Relaxed structures: TiCuAl

One point defect at a time was put into TiCuAl: Cu-on-Al antisite; Ti vacancy; Al-on-Cu antisite. The perfect cell has 36 atoms. Its lattice was held, and the atoms relaxed.

A neutral Cu-on-Al antisite in TiCuAl (P-6m2), 36-atom cell, relaxed in r2SCAN:
{"group": "P-6m2", "cell": {"a": 8.373, "c": 8.686}, "sites": [["Al", "2g", 0, 0, 0.3279], ["Al", "3j", 0.0014, 0.5007, 0], ["Al", "6n", 0.0018, 0.5009, 0.3312], ["Cu", "1a", 0, 0, 0], ["Cu", "1c", "1/3", "2/3", 0], ["Cu", "2h", "1/3", "2/3", 0.3351], ["Cu", "3j", 0.3334, 0.1667, 0], ["Cu", "6n", 0.3338, 0.1669, 0.3408], ["Ti", "1f", "2/3", "1/3", 0.5], ["Ti", "2i", "2/3", "1/3", 0.1655], ["Ti", "3k", 0.1655, 0.331, 0.5], ["Ti", "6n", 0.1628, 0.3257, 0.162]]}

A neutral Cu-on-Al antisite in TiCuAl (P-6m2), 36-atom cell, relaxed in PBEsol:
{"group": "P-6m2", "cell": {"a": 8.346, "c": 8.614}, "sites": [["Al", "2g", 0, 0, 0.3249], ["Al", "3j", 0.001, 0.5005, 0], ["Al", "6n", 0.0019, 0.501, 0.3309], ["Cu", "1a", 0, 0, 0], ["Cu", "1c", "1/3", "2/3", 0], ["Cu", "2h", "1/3", "2/3", 0.338], ["Cu", "3j", 0.3332, 0.1666, 0], ["Cu", "6n", 0.3339, 0.1669, 0.3412], ["Ti", "1f", "2/3", "1/3", 0.5], ["Ti", "2i", "2/3", "1/3", 0.1655], ["Ti", "3k", 0.1648, 0.3296, 0.5], ["Ti", "6n", 0.1631, 0.3262, 0.1611]]}

A neutral Cu-on-Al antisite in TiCuAl (P-6m2), 36-atom cell, relaxed in r2SCAN+rVV10:
{"group": "P-6m2", "cell": {"a": 8.358, "c": 8.648}, "sites": [["Al", "2g", 0, 0, 0.3263], ["Al", "3j", 0.0013, 0.5007, 0], ["Al", "6n", 0.0019, 0.5009, 0.331], ["Cu", "1a", 0, 0, 0], ["Cu", "1c", "1/3", "2/3", 0], ["Cu", "2h", "1/3", "2/3", 0.3369], ["Cu", "3j", 0.3334, 0.1667, 0], ["Cu", "6n", 0.3339, 0.1669, 0.3411], ["Ti", "1f", "2/3", "1/3", 0.5], ["Ti", "2i", "2/3", "1/3", 0.1654], ["Ti", "3k", 0.1651, 0.3302, 0.5], ["Ti", "6n", 0.1629, 0.3258, 0.1616]]}

A neutral Ti vacancy in TiCuAl (P-6m2), 36-atom cell, relaxed in r2SCAN:
{"group": "P-6m2", "cell": {"a": 8.373, "c": 8.686}, "sites": [["Al", "1d", "1/3", "2/3", 0.5], ["Al", "2h", "1/3", "2/3", 0.1593], ["Al", "3k", 0.3352, 0.1676, 0.5], ["Al", "6n", 0.3286, 0.1643, 0.16], ["Cu", "1f", "2/3", "1/3", 0.5], ["Cu", "2i", "2/3", "1/3", 0.1982], ["Cu", "3k", 0.1661, 0.3322, 0.5], ["Cu", "6n", 0.1679, 0.3359, 0.188], ["Ti", "2g", 0, 0, 0.3365], ["Ti", "3j", 0.5034, 0.0068, 0], ["Ti", "6n", 0.0021, 0.501, 0.3291]]}

A neutral Ti vacancy in TiCuAl (P-6m2), 36-atom cell, relaxed in PBEsol:
{"group": "P-6m2", "cell": {"a": 8.346, "c": 8.614}, "sites": [["Al", "1d", "1/3", "2/3", 0.5], ["Al", "2h", "1/3", "2/3", 0.159], ["Al", "3k", 0.3353, 0.1677, 0.5], ["Al", "6n", 0.3278, 0.1639, 0.1598], ["Cu", "1f", "2/3", "1/3", 0.5], ["Cu", "2i", "2/3", "1/3", 0.1982], ["Cu", "3k", 0.1661, 0.3323, 0.5], ["Cu", "6n", 0.1681, 0.3363, 0.1857], ["Ti", "2g", 0, 0, 0.3377], ["Ti", "3j", 0.5039, 0.0078, 0], ["Ti", "6n", 0.002, 0.501, 0.3288]]}

A neutral Ti vacancy in TiCuAl (P-6m2), 36-atom cell, relaxed in r2SCAN+rVV10:
{"group": "P-6m2", "cell": {"a": 8.358, "c": 8.648}, "sites": [["Al", "1d", "1/3", "2/3", 0.5], ["Al", "2h", "1/3", "2/3", 0.1595], ["Al", "3k", 0.3352, 0.1676, 0.5], ["Al", "6n", 0.3287, 0.1643, 0.1603], ["Cu", "1f", "2/3", "1/3", 0.5], ["Cu", "2i", "2/3", "1/3", 0.1979], ["Cu", "3k", 0.166, 0.3321, 0.5], ["Cu", "6n", 0.1678, 0.3357, 0.1848], ["Ti", "2g", 0, 0, 0.3362], ["Ti", "3j", 0.5032, 0.0064, 0], ["Ti", "6n", 0.0024, 0.5012, 0.3291]]}

A neutral Al-on-Cu antisite in TiCuAl (P-6m2), 36-atom cell, relaxed in r2SCAN:
{"group": "P-6m2", "cell": {"a": 8.373, "c": 8.686}, "sites": [["Al", "1a", 0, 0, 0], ["Al", "1e", "2/3", "1/3", 0], ["Al", "2i", "2/3", "1/3", 0.3334], ["Al", "3j", 0.1728, 0.3456, 0], ["Al", "6n", 0.1662, 0.3325, 0.3346], ["Cu", "2g", 0, 0, 0.3282], ["Cu", "3j", 0.5015, 0.0029, 0], ["Cu", "6n", 0.0002, 0.5001, 0.3263], ["Ti", "1d", "1/3", "2/3", 0.5], ["Ti", "2h", "1/3", "2/3", 0.1711], ["Ti", "3k", 0.3355, 0.1677, 0.5], ["Ti", "6n", 0.3321, 0.166, 0.1674]]}

A neutral Al-on-Cu antisite in TiCuAl (P-6m2), 36-atom cell, relaxed in PBEsol:
{"group": "P-6m2", "cell": {"a": 8.346, "c": 8.614}, "sites": [["Al", "1a", 0, 0, 0], ["Al", "1e", "2/3", "1/3", 0], ["Al", "2i", "2/3", "1/3", 0.3332], ["Al", "3j", 0.1729, 0.3459, 0], ["Al", "6n", 0.1661, 0.3322, 0.3346], ["Cu", "2g", 0, 0, 0.3321], ["Cu", "3j", 0.5015, 0.003, 0], ["Cu", "6n", 0.0002, 0.5001, 0.327], ["Ti", "1d", "1/3", "2/3", 0.5], ["Ti", "2h", "1/3", "2/3", 0.1713], ["Ti", "3k", 0.3363, 0.1681, 0.5], ["Ti", "6n", 0.3323, 0.1661, 0.1674]]}

A neutral Al-on-Cu antisite in TiCuAl (P-6m2), 36-atom cell, relaxed in r2SCAN+rVV10:
{"group": "P-6m2", "cell": {"a": 8.358, "c": 8.648}, "sites": [["Al", "1a", 0, 0, 0], ["Al", "1e", "2/3", "1/3", 0], ["Al", "2i", "2/3", "1/3", 0.3335], ["Al", "3j", 0.1728, 0.3457, 0], ["Al", "6n", 0.1662, 0.3323, 0.3349], ["Cu", "2g", 0, 0, 0.3291], ["Cu", "3j", 0.5015, 0.003, 0], ["Cu", "6n", 0.0001, 0.5001, 0.3248], ["Ti", "1d", "1/3", "2/3", 0.5], ["Ti", "2h", "1/3", "2/3", 0.1711], ["Ti", "3k", 0.336, 0.168, 0.5], ["Ti", "6n", 0.3321, 0.1661, 0.1675]]}
